Trigonal BaCo2AsPO8 from first principles

This crystal was modelled from BaCo2As2O8 (R-3) by replacing 50% of the As by P in an ordered pattern.

PBE: plane-wave DFT (VASP), gave the structure
MACE-MPA-0: machine-learned potential, relaxed for itself

Computing times, on virtual CPUs of a shared server
Method | k-points | Work | Runs | Total CPU time
PBE (VASP) | 7×7×7 | 3 cells of 13 atoms, relaxed | 33 | 12 h
MACE-MPA-0 | n/a | 3 cells of 13 atoms, relaxed, some with phonons and elastic constants | 127 | 2.9 min
This crystal was computed as one of a series. A total includes any relaxation, mostly from another method's geometry, and further runs for band edges, spin states, other properties or references, whose cells and meshes can differ.

PBE often misses the gap of magnetic compounds like this one. The formation energy's elemental references include orthorhombic P. Bulk BaCo2AsPO8 was computed with parallel spins. At its relaxed geometry under PBE, one antiparallel start ends about 95 meV per magnetic atom higher, and no other order was tried.

data_BaCo2AsPO8
_symmetry_space_group_name_H-M 'R3'
_symmetry_Int_Tables_number 146
_cell_length_a 4.903
_cell_length_b 4.903
_cell_length_c 24.479
_cell_angle_alpha 90
_cell_angle_beta 90
_cell_angle_gamma 120
loop_
_atom_site_label
_atom_site_fract_x
_atom_site_fract_y
_atom_site_fract_z
O1 0 0 0.136
O2 0 0 0.858
O3 0.3323 0.34 0.2828
O4 0.0087 0.3075 0.0527
Co1 0 0 0.6699
Co2 0 0 0.3334
P1 0 0 0.0734
As1 0 0 0.9274
Ba1 0 0 0.4953

At 0 K, MACE-MPA-0 finds no imaginary vibration in a supercell of 52 atoms.

Property | PBE | MACE-MPA-0
Formation energy (eV/atom) | −1.742 | n/a
Spin moment per atom (μB) | 0.46 | n/a
Volume per atom (Å³) | 13.06 | 13.39
Bulk modulus (GPa) | n/a | 67

It has no band gap in PBE, and the states at the Fermi level are mainly Co d.